In2Al3BN6 (R3)

In2Al3BN6 was modelled from Ga2Al3BN6 (R3; itself made from AlN by substitution) by replacing Ga by In.

PBEsol: plane-wave DFT (Quantum ESPRESSO), gave the structure
HSE06: hybrid DFT (VASP), at the PBEsol geometry
PET-OMat-S: machine-learned potential, relaxed for itself

Computing times, on virtual CPUs of a shared Intel Xeon server
Method | k-points | One run
PBEsol (Quantum ESPRESSO) | 5×5×5 | 2.6 min on 2 CPUs
r2SCAN (VASP) | 5×5×5 | not given
SCAN+rVV10 (VASP) | 5×5×5 | not given
HSE06 (VASP) | 3×3×3 | not given
HSE12s (VASP) | 3×3×3 | not given
RPA@r2SCAN (VASP) | n/a | not given
PET-OMat-S | n/a | under 1 s on 1 CPU
One run is the wall time to compute the 12-atom cell from scratch, at fixed geometry with those k-points, plus any analysis of its bands, orbitals and charges, which differs between methods. The RPA's time for a cell covers about twenty starts of its program, on the primitive cell and several k-meshes, which count as one run.

The crystal is trigonal (R3). Its primitive cell in fractional coordinates:
a, b, c = 6.252, 6.252, 6.252 Å; α, β, γ = 51.57°, 51.57°, 51.57°
B 0.9662 0.9662 0.9662
N 0.9539 0.2273 0.6854
N 0.4716 0.4716 0.4716
N 0.6854 0.9539 0.2273
N 0.1461 0.1461 0.1461
N 0.2273 0.6854 0.9539
N 0.7979 0.7979 0.7979
Al 0.8431 0.1624 0.5018
Al 0.5018 0.8431 0.1624
Al 0.1624 0.5018 0.8431
In 0.6681 0.6681 0.6681
In 0.3362 0.3362 0.3362

Al has 4 N at 1.83 to 1.97 Å; In has 4 N at 2.11 to 2.19 Å; B has 3 N at 1.48 Å.

At 0 K, PET-OMat-S finds no imaginary vibration at the zone centre. The RPA's numerical error is about 5 meV per atom in a crystal with a clear gap and 15 in one without, or at times three times that, so it doesn't resolve smaller differences. In RPA@r2SCAN (VASP), at the PBEsol geometry and so with some strain energy, this crystal's formation energy from the elements is −0.881 eV/atom.

Band gap (eV): PBEsol gives 1.47, HSE06 gives 2.75
Formation energy (eV/atom): PBEsol gives −0.847, PET-OMat-S gives −0.795
Volume per atom (Å³): PBEsol gives 11.54, PET-OMat-S gives 11.89
Bulk modulus (GPa): PET-OMat-S gives 149

In PBEsol the gap is nearly direct; the valence edge is mainly N p; the conduction edge is mainly In s and N s.